Relaxed structures: Bi2InSbS6

Sheets with different numbers of (001) layers were taken from layered Bi2InSbS6, stacked as in the bulk. Indices refer to the conventional cell of the ordered crystal (Cm). Each sheet stands free in vacuum, and its atoms and in-plane lattice relaxed.

Bi2InSbS6 (Cm), relaxed in PBE+D3(BJ) (GPAW):
{"group": "Cm", "cell": {"a": 14.457, "b": 3.804, "c": 8.635, "beta": 95.11}, "sites": [["Bi", "2a", 0.2767, 0.5, 0.7825], ["Bi", "2a", 0.4765, 0.5, 0.1981], ["In", "2a", 0.0462, 0, 0.7732], ["S", "2a", 0.0547, 0.5, 0.367], ["S", "2a", 0.1316, 0.5, 0.9673], ["S", "2a", 0.1811, 0, 0.6097], ["S", "2a", 0.3263, 0.5, 0.3666], ["S", "2a", 0.3405, 0, 0.022], ["S", "2a", 0.4371, 0, 0.6913], ["Sb", "2a", 0.2292, 0, 0.2224]]}

Bi2InSbS6 (Cm), relaxed in PBE+D3 (CP2K):
{"group": "Cm", "cell": {"a": 14.957, "b": 3.871, "c": 8.684, "beta": 96.15}, "sites": [["Bi", "2a", 0.2738, 0.5, 0.783], ["Bi", "2a", 0.4723, 0.5, 0.2047], ["In", "2a", 0.0461, 0, 0.7685], ["S", "2a", 0.0535, 0.5, 0.3668], ["S", "2a", 0.1374, 0.5, 0.9667], ["S", "2a", 0.1795, 0, 0.6121], ["S", "2a", 0.3247, 0.5, 0.3665], ["S", "2a", 0.3413, 0, 0.0198], ["S", "2a", 0.4414, 0, 0.6968], ["Sb", "2a", 0.2299, 0, 0.215]]}

A sheet of Bi2InSbS6 (Cm), 1 layer, unstable to distortion according to a learned potential, relaxed in PBE+D3(BJ) (GPAW):
10
Lattice="7.2964 -0.0326 0 -0.9615 3.653 0 0 0 19.516" pbc="T T F"
S 6.403 1.685 6.136
S 2.753 0.725 6.503
Bi 0.401 0.106 7.692
Sb 3.363 2.838 7.898
S 1.579 2.369 9.492
S 5.06 1.332 9.969
Bi 2.864 0.754 11.58
In 5.549 3.414 11.695
S 0.146 1.991 12.53
S 3.558 2.89 13.095

A sheet of Bi2InSbS6 (Cm), 1 layer, unstable to distortion according to a learned potential, relaxed in PBE+D3 (CP2K):
10
Lattice="7.4816 -0.0176 0 -0.9781 3.7162 0 0 0 19.516" pbc="T T F"
S 6.653 1.751 6.088
S 2.878 0.758 6.485
Bi 0.482 0.127 7.635
Sb 3.474 2.901 7.918
S 1.629 2.415 9.497
S 5.121 1.348 9.998
Bi 2.931 0.772 11.577
In 5.665 3.478 11.755
S 0.072 2.006 12.538
S 3.613 2.938 13.1

A sheet of Bi2InSbS6 (Cm), 2 layers, relaxed in PBE+D3(BJ) (GPAW):
20
Lattice="7.3575 -0.0229 0 -0.9646 3.6649 0 0 0 28.1206" pbc="T T F"
S 6.505 1.712 6.055
S 2.802 0.738 6.407
Bi 0.45 0.118 7.601
Sb 3.427 2.861 7.787
S 1.64 2.391 9.382
S 5.094 1.341 9.861
Bi 2.886 0.76 11.459
In 5.606 3.435 11.562
S 0.176 2.006 12.33
S 3.602 2.908 12.949
S 5.613 1.477 15.109
S 1.927 0.507 15.195
Sb 2.641 2.654 16.501
Bi 6.071 3.557 16.591
S 0.915 2.2 18.185
S 4.341 1.143 18.651
Bi 2.179 0.573 20.266
In 4.859 3.238 20.38
S 6.761 1.78 21.175
S 2.862 2.713 21.779

A sheet of Bi2InSbS6 (Cm), 2 layers, relaxed in PBE+D3 (CP2K):
20
Lattice="7.5671 -0.0011 0 -0.981 3.7273 0 0 0 28.1206" pbc="T T F"
S 6.824 1.796 5.995
S 2.976 0.783 6.365
Bi 0.583 0.153 7.529
Sb 3.591 2.938 7.779
S 1.749 2.453 9.367
S 5.224 1.375 9.865
Bi 3.027 0.797 11.432
In 5.803 3.52 11.596
S 0.164 2.036 12.301
S 3.734 2.976 12.925
S 5.781 1.522 15.109
S 1.992 0.524 15.199
Bi 6.282 3.646 16.549
Sb 2.69 2.701 16.557
S 0.894 2.228 18.22
S 4.342 1.143 18.69
Bi 2.198 0.579 20.284
In 4.928 3.29 20.462
S 6.821 1.795 21.197
S 2.871 2.748 21.805
